Computed properties of MgFeCl6 (R-3)

MgFeCl6 was built from MgFeF6 (R-3) by replacing F by Cl.

Method
r2SCAN: meta-GGA DFT (VASP), gave the structure
PBEsol: plane-wave DFT (GPAW), relaxed for itself

Computing times, on virtual CPUs of a shared Intel Xeon server
Method | k-points | One run
r2SCAN (VASP) | 8×8×8 | not given
r2SCAN (GPAW) | 8×8×8 | 16 min on 8 CPUs
PBEsol (GPAW) | 8×8×8 | 4 min on 8 CPUs
One run is the wall time to compute the 8-atom cell from scratch, at fixed geometry with those k-points, plus any analysis of its bands, orbitals and charges, which differs between methods.

r2SCAN tends to overstate a metal's moments. r2SCAN often misses the gap of magnetic compounds like this one. The density of states is a broadened average over interpolated bands, and can be 20% or more from the value at the Fermi level itself. The spins were started parallel, and another order may lie lower. A review of the runs doubts the density of states, as the average over energy may be far from the value at the Fermi level itself, and can even change the other way.

Structure
Trigonal, R-3 (No. 148, hexagonal axes), with a = 6.036 Å, c = 16.502 Å
Cl 18f (0.0169, 0.3502, 0.2477)
Mg 3a (0, 0, 0)
Fe 3b (0, 0, 1/2)

Properties
Method | Formation energy (eV/atom) | Spin moment per atom (μB) | Volume per atom (Å³) | Density of states at E_F (states/eV per atom)
r2SCAN | −1.178 | 0.50 | 21.70 | 0.71
PBEsol | n/a | 0.25 | n/a | 0.65

It has no band gap in r2SCAN, and the states at the Fermi level are mainly Cl p. The hybrid HSE06 in the program VASP has no result, as it failed a test of convergence. PBEsol+DMFT in the program w2dynamics has no result, as its self-consistent loop didn't settle.